Relaxed structures: In4GaN5

In In4GaN5, one N atom in 15 (next to 4 In) was replaced by C or Si. All runs used one cell of 30 atoms, in which the atoms and the lattice relaxed.

C substituting for N (next to 4 In) in In4GaN5 (I-4), 1 in 15, spin-polarized, relaxed in r2SCAN:
{"group": "I-4", "cell": {"a": 7.772, "c": 14.657}, "sites": [["C", "2d", 0, 0.5, 0.75], ["Ga", "2b", 0, 0, 0.5], ["Ga", "4e", 0, 0, 0.1664], ["In", "8g", 0.1013, 0.2967, 0.9992], ["In", "8g", 0.1033, 0.2922, 0.6679], ["In", "8g", 0.1043, 0.297, 0.3338], ["N", "4f", 0, 0.5, 0.0829], ["N", "8g", 0.086, 0.8114, 0.2431], ["N", "8g", 0.0912, 0.8135, 0.5761], ["N", "8g", 0.0926, 0.8137, 0.9104]]}

C substituting for N (next to 4 In) in In4GaN5 (I-4), 1 in 15, spin-polarized, relaxed in PBEsol:
{"group": "I-4", "cell": {"a": 7.739, "c": 14.671}, "sites": [["C", "2d", 0, 0.5, 0.75], ["Ga", "2b", 0, 0, 0.5], ["Ga", "4e", 0, 0, 0.1665], ["In", "8g", 0.101, 0.2966, 0.9992], ["In", "8g", 0.1022, 0.2946, 0.6671], ["In", "8g", 0.1038, 0.2965, 0.3336], ["N", "4f", 0, 0.5, 0.0831], ["N", "8g", 0.0878, 0.8118, 0.2434], ["N", "8g", 0.0917, 0.8135, 0.576], ["N", "8g", 0.0931, 0.814, 0.9107]]}

C substituting for N (next to 4 In) in In4GaN5 (I-4), 1 in 15, spin-polarized, relaxed in r2SCAN+D4:
{"group": "I-4", "cell": {"a": 7.75, "c": 14.608}, "sites": [["C", "2d", 0, 0.5, 0.75], ["Ga", "2b", 0, 0, 0.5], ["Ga", "4e", 0, 0, 0.1664], ["In", "8g", 0.1013, 0.2967, 0.9991], ["In", "8g", 0.1034, 0.2921, 0.6679], ["In", "8g", 0.1043, 0.297, 0.3338], ["N", "4f", 0, 0.5, 0.0829], ["N", "8g", 0.0859, 0.8113, 0.2431], ["N", "8g", 0.0912, 0.8135, 0.5761], ["N", "8g", 0.0926, 0.8136, 0.9104]]}

C substituting for N (next to 4 In) in In4GaN5 (I-4), 1 in 15, spin-polarized, relaxed in HSE12:
{"group": "I-4", "cell": {"a": 7.755, "c": 14.519}, "sites": [["C", "2d", 0, 0.5, 0.75], ["Ga", "2b", 0, 0, 0.5], ["Ga", "4e", 0, 0, 0.166], ["In", "8g", 0.1012, 0.2971, 0.999], ["In", "8g", 0.1046, 0.2979, 0.3342], ["In", "8g", 0.1062, 0.2871, 0.6686], ["N", "4f", 0, 0.5, 0.0825], ["N", "8g", 0.0839, 0.8098, 0.2425], ["N", "8g", 0.0909, 0.8124, 0.577], ["N", "8g", 0.0934, 0.8119, 0.9104]]}

Si substituting for N (next to 4 In) in In4GaN5 (I-4), 1 in 15, spin-polarized, relaxed in r2SCAN:
{"group": "I-4", "cell": {"a": 7.862, "c": 14.811}, "sites": [["Ga", "2b", 0, 0, 0.5], ["Ga", "4e", 0, 0, 0.1665], ["In", "8g", 0.0956, 0.2989, 0.9966], ["In", "8g", 0.1125, 0.3022, 0.3343], ["In", "8g", 0.1165, 0.2637, 0.6591], ["N", "4f", 0, 0.5, 0.0822], ["N", "8g", 0.0727, 0.809, 0.2434], ["N", "8g", 0.096, 0.8169, 0.5741], ["N", "8g", 0.0974, 0.8186, 0.9123], ["Si", "2d", 0, 0.5, 0.75]]}

Si substituting for N (next to 4 In) in In4GaN5 (I-4), 1 in 15, spin-polarized, relaxed in PBEsol:
{"group": "I-4", "cell": {"a": 7.838, "c": 14.805}, "sites": [["Ga", "2b", 0, 0, 0.5], ["Ga", "4e", 0, 0, 0.1666], ["In", "8g", 0.095, 0.299, 0.9965], ["In", "8g", 0.1119, 0.3018, 0.3341], ["In", "8g", 0.1158, 0.2653, 0.6579], ["N", "4f", 0, 0.5, 0.0824], ["N", "8g", 0.0748, 0.8095, 0.2438], ["N", "8g", 0.0968, 0.8168, 0.574], ["N", "8g", 0.0978, 0.8193, 0.9124], ["Si", "2d", 0, 0.5, 0.75]]}

Si substituting for N (next to 4 In) in In4GaN5 (I-4), 1 in 15, spin-polarized, relaxed in r2SCAN+D4:
{"group": "I-4", "cell": {"a": 7.84, "c": 14.768}, "sites": [["Ga", "2b", 0, 0, 0.5], ["Ga", "4e", 0, 0, 0.1664], ["In", "8g", 0.0955, 0.299, 0.9965], ["In", "8g", 0.1127, 0.3022, 0.3343], ["In", "8g", 0.1166, 0.2636, 0.659], ["N", "4f", 0, 0.5, 0.0822], ["N", "8g", 0.0725, 0.809, 0.2434], ["N", "8g", 0.0961, 0.8168, 0.5741], ["N", "8g", 0.0974, 0.8187, 0.9123], ["Si", "2d", 0, 0.5, 0.75]]}

Si substituting for N (next to 4 In) in In4GaN5 (I-4), 1 in 15, spin-polarized, relaxed in HSE06:
{"group": "I-4", "cell": {"a": 7.851, "c": 14.723}, "sites": [["Ga", "2b", 0, 0, 0.5], ["Ga", "4e", 0, 0, 0.1663], ["In", "8g", 0.0953, 0.2991, 0.9965], ["In", "8g", 0.113, 0.3023, 0.3343], ["In", "8g", 0.1169, 0.2626, 0.66], ["N", "4f", 0, 0.5, 0.0822], ["N", "8g", 0.0716, 0.808, 0.2433], ["N", "8g", 0.0961, 0.8161, 0.5746], ["N", "8g", 0.0985, 0.8174, 0.9125], ["Si", "2d", 0, 0.5, 0.75]]}

Si substituting for N (next to 4 In) in In4GaN5 (I-4), 1 in 15, spin-polarized, relaxed in HSE12:
{"group": "I-4", "cell": {"a": 7.831, "c": 14.689}, "sites": [["Ga", "2b", 0, 0, 0.5], ["Ga", "4e", 0, 0, 0.1663], ["In", "8g", 0.0953, 0.2991, 0.9965], ["In", "8g", 0.1131, 0.3024, 0.3344], ["In", "8g", 0.1171, 0.2623, 0.6599], ["N", "4f", 0, 0.5, 0.0822], ["N", "8g", 0.0714, 0.8079, 0.2434], ["N", "8g", 0.096, 0.8161, 0.5746], ["N", "8g", 0.0986, 0.8173, 0.9125], ["Si", "2d", 0, 0.5, 0.75]]}
